Computed properties of As4S3Te3 (R3m)

This crystal was built from Bi4S3Te3 (R3m) by replacing Bi by As.

We optimised the atoms and lattice with plane-wave PBE+D3(BJ), keeping the symmetry. For comparison we relaxed it with the machine-learned potential MACE-MPA-0+D3(BJ).

Computing times, on virtual CPUs of a shared Intel Xeon (Granite Rapids) server
Method | k-points | One run
PBE+D3(BJ) | 7×7×7 | 2.8 min on 1 CPU
r2SCAN+rVV10 | 7×7×7 | 2.3 min on 2 CPUs
MACE-MPA-0+D3(BJ) | n/a | under 1 s on 1 CPU
One run is the wall time to compute the 10-atom cell from scratch, at fixed geometry with those k-points, plus any analysis of its bands, orbitals and charges, which differs between methods.

A machine-learned potential finds that this structure, once disturbed, distorts and gains at least 10 meV per atom. The formation energy's elemental references include the S8 molecule.

The crystal is trigonal (R3m). Its primitive cell in JSON:
{"lattice_angstrom": [[1.9098, 3.3078, 0.0], [-1.9098, 3.3078, 0.0], [0.0, -2.2052, 18.3522]], "species": ["S", "S", "S", "Te", "Te", "Te", "As", "As", "As", "As"], "fractional": [[0.9958, 0.9958, 0.9874], [0.5019, 0.5019, 0.5058], [0.6113, 0.6113, 0.8339], [0.1103, 0.1103, 0.3309], [0.8943, 0.8943, 0.683], [0.3887, 0.3887, 0.1661], [0.1976, 0.1976, 0.5927], [0.6915, 0.6915, 0.0745], [0.3011, 0.3011, 0.9033], [0.8075, 0.8075, 0.4224]]}

At 0 K, PBE+D3(BJ) finds no imaginary vibration at the zone centre, though MACE-MPA-0+D3(BJ) finds it unstable against strain.

Property | Method and value
Formation energy (eV/atom) | PBE+D3(BJ) gives −0.113, MACE-MPA-0+D3(BJ) gives −0.084
Volume per atom (Å³) | PBE+D3(BJ) gives 23.19, MACE-MPA-0+D3(BJ) gives 24.63
Bulk modulus (GPa) | PBE+D3(BJ) gives 45